Orthorhombic SrMn4InO7 from first principles

The starting structure is that of BaCo4InO7 (P63mc), with Co replaced by Mn, and Ba replaced by Sr.

VASP relaxed the atoms and the lattice in PBE+U, with PBE PAW potentials (O, Mn_pv, Sr_sv, In_d), a 520 eV cutoff, Gaussian smearing of 0.05 eV, U = 3.9 eV on Mn d and 4×4×2 k-points along the computed cell's own vectors. r2SCAN was run once at that geometry, with no U, from the same starting spins. The spins are collinear and spin–orbit coupling is left out, so no moment has an orbital part. An atom's moment is the part within a sphere round it, so the atoms' moments needn't add up to the cell's. In a test, such moments on V to Ni lay typically 0.2 to 0.4 μB from measured ordered moments. In a test, a search of spin orders like the one below ended with antiparallel spins for three in four known antiferromagnets, and with parallel ones for seven in eight ferromagnets.

Computing times, on virtual CPUs of a shared Intel Xeon server
Method | k-points | Work | Runs | Total CPU time
PBE+U (VASP) | 4×4×2 | 1 cell of 26 atoms, relaxed | 15 | 8.1 h
r2SCAN (VASP) | 4×4×2 | 1 cell of 26 atoms, fixed geometry | 1 | 84 min
A total includes any relaxation, mostly from another method's geometry, and further runs for band edges, spin states, other properties or references, whose cells and meshes can differ.

A machine-learned potential finds that the relaxed structure, once disturbed, distorts and gains about 53 meV per atom or more. In a metal, r2SCAN tends to overstate moments. The PBE+U formation energy is against the pure elements, each relaxed by the same method but with no U on Mn. It includes the fitted corrections of Wang et al. (2021) that the Materials Project uses: −0.687 eV for each O and −1.668 eV for each Mn. In a test on known compounds, such values lay typically 0.05 eV per atom from measured enthalpies, and over 0.18 in one case of ten. It doesn't show whether the crystal is stable against other compounds.

The crystal is orthorhombic, Cmc21 (No. 36), with a = 6.241 Å, b = 11.353 Å, c = 10.670 Å. These and the sites are of the conventional cell, and the computed one has 26 atoms.

Element | Site | Position | Spin moment in PBE+U (μB) | Spin moment in r2SCAN (μB)
O | 8b | 0.2623, 0.3886, 0.4947 | 0.02 | 0.00
O | 4a | 0, 0.1636, 0.5133 | 0.00 | 0.07
O | 4a | 0, 0.0006, 0.2644 | 0.04 | 0.02
O | 8b | 0.2454, 0.2453, 0.2341 | −0.01 | −0.01
O | 4a | 0, 0.4786, 0.2059 | 0.05 | −0.02
Mn | 8b | 0.2374, 0.4105, 0.3105 | −4.28 | −4.08
Mn | 4a | 0, 0.1719, 0.3286 | 4.38 | 4.20
Mn | 4a | 0, 0.0052, 0.0684 | 4.49 | 4.34
Sr | 4a | 0, 0.2955, 0.0436 | 0.00 | 0.00
In | 4a | 0, 0.6663, 0.1204 | 0.00 | 0.00

Net spin moment of the 26-atom cell: PBE+U gives 0.96 μB, r2SCAN gives 1.01 μB
Formation energy: PBE+U gives −2.071 eV/atom
Volume: PBE+U gives 14.54 Å³ per atom

In PBE+U the state given has antiparallel spins that don't cancel, and no gap or one of under 0.1 eV. Its spins started with sizes of 5 μB on Mn. The crystal was first relaxed from a start with parallel spins, and two other patterns of signs were then tried at that geometry. The lower lay 30 meV per atom of Mn below the first state, so it was relaxed in its turn and is the one given. The first had parallel spins, with a net moment of 38.00 μB for this cell. An order that wasn't tried may lie lower. The relaxation kept the symmetry of the atoms and their starting spins. Any distortions of under 0.02 Å were then averaged out. The crystal started in the space group P63mc and ended in Cmc21. That change may belong to this one state at 0 K, and need not be seen in a sample.